Magnetic moments of LiCoTaO4 (P4322)

The starting structure is that of LiCoNbO4 (P4322), with Nb replaced by Ta.

Method
VASP relaxed the atoms and the lattice in PBE+U, with PBE PAW potentials (Li_sv, O, Co, Ta_pv), a 520 eV cutoff, Gaussian smearing of 0.05 eV, U = 3.32 eV on Co d and 4×4×3 k-points along the computed cell's own vectors. r2SCAN was run once at that geometry, with no U, from the same starting spins. The spins are collinear and spin–orbit coupling is left out, so no moment has an orbital part. An atom's moment is the part within a sphere round it, so the atoms' moments needn't add up to the cell's. In a test, such moments on V to Ni lay typically 0.2 to 0.4 μB from measured ordered moments. In a test, a search of spin orders like the one below ended with antiparallel spins for three in four known antiferromagnets, and with parallel ones for seven in eight ferromagnets.

Computing times, on virtual CPUs of a shared Intel Xeon server
Method | k-points | Work | Runs | Total CPU time
PBE+U (VASP) | 4×4×3 | 1 cell of 28 atoms, relaxed | 6 | 2.6 h
r2SCAN (VASP) | 4×4×3 | 1 cell of 28 atoms, fixed geometry | 1 | 42 min
A total includes any relaxation, mostly from another method's geometry, and further runs for band edges, spin states, other properties or references, whose cells and meshes can differ.

The PBE+U formation energy is against the pure elements, each relaxed by the same method but with no U on Co. It includes the fitted corrections of Wang et al. (2021) that the Materials Project uses: −0.687 eV for each O and −1.638 eV for each Co. In a test on known compounds, such values lay typically 0.05 eV per atom from measured enthalpies, and over 0.18 in one case of ten. It doesn't show whether the crystal is stable against other compounds.

Structure
The crystal is tetragonal (P4322). Its 28-atom cell in POSCAR format:
LiCoTaO4
1.0
6.1479 0 0
0 6.1479 0
0 0 8.4818
Li O Co Ta
4 16 4 4
Direct
0.213 0 0.75
0.787 0 0.25
0 0.787 0
0 0.213 0.5
0.2647 0.9807 0.0046
0.7353 0.9807 0.9954
0.0193 0.7353 0.7454
0.9807 0.7353 0.2546
0.0193 0.2647 0.7546
0.9807 0.2647 0.2454
0.2647 0.0193 0.4954
0.7353 0.0193 0.5046
0.4823 0.7316 0.7667
0.5177 0.7316 0.2333
0.2684 0.5177 0.9833
0.7316 0.5177 0.0167
0.2684 0.4823 0.5167
0.7316 0.4823 0.4833
0.5177 0.2684 0.2667
0.4823 0.2684 0.7333
0.2562 0.2562 0.125
0.7438 0.2562 0.875
0.2562 0.7438 0.375
0.7438 0.7438 0.625
0.5 0.7812 0
0.2188 0.5 0.75
0.7812 0.5 0.25
0.5 0.2188 0.5

Spin moments in μB, in the same order of atoms:
PBE+U: 0.00 0.00 0.00 0.00 0.03 −0.03 0.03 −0.03 −0.03 0.03 −0.03 0.03 0.03 −0.03 0.03 −0.03 −0.03 0.03 0.03 −0.03 2.70 −2.70 −2.70 2.70 0.00 0.00 0.00 0.00
r2SCAN: 0.00 0.00 0.00 0.00 0.04 −0.04 0.04 −0.04 −0.04 0.04 −0.04 0.04 0.04 −0.04 0.04 −0.04 −0.04 0.04 0.04 −0.04 2.65 −2.65 −2.65 2.65 0.00 0.00 0.00 0.00

Results
Property | Method and value
Net spin moment of the 28-atom cell | PBE+U gives 0.00 μB, r2SCAN gives 0.00 μB
Formation energy | PBE+U gives −2.609 eV/atom
Volume | PBE+U gives 11.45 Å³ per atom

In PBE+U the state given has antiparallel spins that cancel, and a gap at the computed k-points. Its spins started with sizes of 4 μB on Co. The crystal was first relaxed from a start with parallel spins, and two other patterns of signs were then tried at that geometry. The lower lay 5 meV per atom of Co below the first state, so it was relaxed in its turn and is the one given. The first had parallel spins, with a net moment of 12.00 μB for this cell. So small a difference leaves the true order open. The relaxation kept the symmetry of the atoms and their starting spins. Any distortions of under 0.02 Å were then averaged out.